Relaxed structures: V3Ge

In V3Ge, one Ge atom in 8 was replaced by Na or Rh. All runs used one cell of 32 atoms, in which the atoms and the lattice relaxed.

Na substituting for Ge in V3Ge (Pm-3n), 1 in 8, relaxed in r2SCAN:
{"group": "Im-3", "cell": {"a": 9.524}, "sites": [["Ge", "6b", 0, 0, 0.5], ["Ge", "8c", 0.25, 0.25, 0.25], ["Na", "2a", 0, 0, 0], ["V", "24g", 0, 0.1269, 0.2617], ["V", "24g", 0, 0.3735, 0.2481]]}

Na substituting for Ge in V3Ge (Pm-3n), 1 in 8, relaxed in PBEsol:
{"group": "Im-3", "cell": {"a": 9.46}, "sites": [["Ge", "6b", 0, 0, 0.5], ["Ge", "8c", 0.25, 0.25, 0.25], ["Na", "2a", 0, 0, 0], ["V", "24g", 0, 0.1276, 0.2613], ["V", "24g", 0, 0.3729, 0.2482]]}

Na substituting for Ge in V3Ge (Pm-3n), 1 in 8, relaxed in r2SCAN+SOC:
{"group": "Im-3", "cell": {"a": 9.523}, "sites": [["Ge", "6b", 0, 0, 0.5], ["Ge", "8c", 0.25, 0.25, 0.25], ["Na", "2a", 0, 0, 0], ["V", "24g", 0, 0.127, 0.2621], ["V", "24g", 0, 0.3736, 0.2477]]}

Na substituting for Ge in V3Ge (Pm-3n), 1 in 8, relaxed in HSE06:
{"group": "Im-3", "cell": {"a": 9.491}, "sites": [["Ge", "6b", 0, 0, 0.5], ["Ge", "8c", 0.25, 0.25, 0.25], ["Na", "2a", 0, 0, 0], ["V", "24g", 0, 0.1266, 0.2651], ["V", "24g", 0, 0.3727, 0.247]]}

Rh substituting for Ge in V3Ge (Pm-3n), 1 in 8, relaxed in r2SCAN:
{"group": "Im-3", "cell": {"a": 9.469}, "sites": [["Ge", "6b", 0, 0, 0.5], ["Ge", "8c", 0.25, 0.25, 0.25], ["Rh", "2a", 0, 0, 0], ["V", "24g", 0, 0.123, 0.2526], ["V", "24g", 0, 0.3734, 0.2469]]}

Rh substituting for Ge in V3Ge (Pm-3n), 1 in 8, relaxed in PBEsol:
{"group": "Im-3", "cell": {"a": 9.407}, "sites": [["Ge", "6b", 0, 0, 0.5], ["Ge", "8c", 0.25, 0.25, 0.25], ["Rh", "2a", 0, 0, 0], ["V", "24g", 0, 0.1236, 0.252], ["V", "24g", 0, 0.3732, 0.2474]]}

Rh substituting for Ge in V3Ge (Pm-3n), 1 in 8, relaxed in r2SCAN+SOC:
{"group": "Im-3", "cell": {"a": 9.469}, "sites": [["Ge", "6b", 0, 0, 0.5], ["Ge", "8c", 0.25, 0.25, 0.25], ["Rh", "2a", 0, 0, 0], ["V", "24g", 0, 0.1229, 0.2527], ["V", "24g", 0, 0.3733, 0.2468]]}

Rh substituting for Ge in V3Ge (Pm-3n), 1 in 8, relaxed in HSE12:
{"group": "Im-3", "cell": {"a": 9.412}, "sites": [["Ge", "6b", 0, 0, 0.5], ["Ge", "8c", 0.25, 0.25, 0.25], ["Rh", "2a", 0, 0, 0], ["V", "24g", 0, 0.1222, 0.2544], ["V", "24g", 0, 0.3726, 0.2455]]}

Rh substituting for Ge in V3Ge (Pm-3n), 1 in 8, relaxed in HSE06:
{"group": "Im-3", "cell": {"a": 9.428}, "sites": [["Ge", "6b", 0, 0, 0.5], ["Ge", "8c", 0.25, 0.25, 0.25], ["Rh", "2a", 0, 0, 0], ["V", "24g", 0, 0.1223, 0.254], ["V", "24g", 0, 0.3728, 0.2458]]}
